Crystal record: PbHg2ZnTe4 (Pmm2)

This crystal was built from CdHg2ZnTe4 (Pmm2; itself made from MgCdTe2 by substitution) by replacing Cd by Pb.

Method
Structure relaxed by PBEsol in the program Quantum ESPRESSO. Also run on that structure: the hybrid HSE06 (VASP) and r2SCAN+D3(BJ) (VASP). Relaxed separately: the machine-learned potential SevenNet-0.

Computing times, on virtual CPUs of a shared server
Method | k-points | One run
PBEsol (Quantum ESPRESSO) | 6×3×4 | 3 min on 6 CPUs
r2SCAN+D3(BJ) (VASP) | 6×3×4 | not given
HSE06 (VASP) | 3×2×2 | not given
SevenNet-0 | n/a | under 1 s on 1 CPU
One run is the wall time to compute the 8-atom cell from scratch, at fixed geometry with those k-points, plus any analysis of its bands, orbitals and charges, which differs between methods.

Spin-orbit coupling is left out of the properties listed below, though the crystal holds Hg, Pb and Te.

Structure
The crystal is orthorhombic (Pmm2). Its primitive cell in fractional coordinates:
a, b, c = 4.537, 9.741, 6.389 Å; α, β, γ = 90°, 90°, 90°
Zn 0 0.5 0.0214
Pb 0 0 0.9942
Te 0.5 0 0.6757
Te 0 0.2783 0.2479
Te 0.5 0.5 0.7965
Te 0 0.7217 0.2479
Hg 0.5 0.2811 0.5081
Hg 0.5 0.7189 0.5081

Zn has 4 Te at 2.60 to 2.69 Å; Hg has 4 Te at 2.81 to 2.94 Å.

Properties
Property | Method and value
Band gap (eV) | PBEsol gives 0.04, HSE06 gives 0.66, r2SCAN+D3(BJ) gives 0.31
Formation energy (eV/atom) | PBEsol gives −0.153, SevenNet-0 gives −0.290
Volume per atom (Å³) | PBEsol gives 35.29, SevenNet-0 gives 37.29
Bulk modulus (GPa) | SevenNet-0 gives 32

Stability
At 0 K, SevenNet-0 finds no imaginary vibration in a supercell of 32 atoms.